Hexagonal WTiSi2 from first principles

The starting structure is that of TiSi (Pmm2), with half of the Ti replaced by W in one ordered arrangement.

Method
Structure relaxed by PBE in the program GPAW. Relaxed separately: the machine-learned potential PET-OMAD-S.

Computing times, on virtual CPUs of a shared server
Method | k-points | One run
PBE (GPAW) | 5×13×13 | 2.1 min on 2 CPUs
r2SCAN (VASP) | 5×13×13 | not given
PET-OMAD-S | n/a | under 1 s on 1 CPU
One run is the wall time to compute the 4-atom cell from scratch, at fixed geometry with those k-points, plus any analysis of its bands, orbitals and charges, which differs between methods.

The density of states is a broadened average over interpolated bands, and can be 20% or more from the value at the Fermi level itself. The Fermi velocity is from interpolated bands, which at times puts it 10 to 20% too low.

Properties
Formation energy (eV/atom): PBE gives −0.274, PET-OMAD-S gives −0.351
Volume per atom (Å³): PBE gives 15.02, PET-OMAD-S gives 14.61
Bulk modulus (GPa): PBE gives 170, PET-OMAD-S gives 175
Density of states at E_F (states/eV per atom): PBE gives 0.44
Shear modulus (GPa): PBE gives 82, PET-OMAD-S gives 73
Debye temperature from elasticity (K): PBE gives 433, PET-OMAD-S gives 406
Highest phonon at Γ (cm⁻¹): PBE gives 414, PET-OMAD-S gives 431
Mean Fermi velocity (10⁵ m/s): PBE gives 4.4

It has no band gap in PBE, and the states at the Fermi level are mainly Ti d and W d.

Stability
At 0 K, PBE finds no imaginary vibration at the zone centre.

Structure
The crystal is hexagonal (P-6m2). Its primitive cell in extended XYZ format, in Å:
4
Lattice="0 -7.8882 0 1.4828 0 2.5678 -1.4828 0 2.5678" pbc="T T T"
Si 0 -2.016 3.256
Si 0 -5.872 3.256
Ti 0 0 4.968
W 0 -3.944 4.968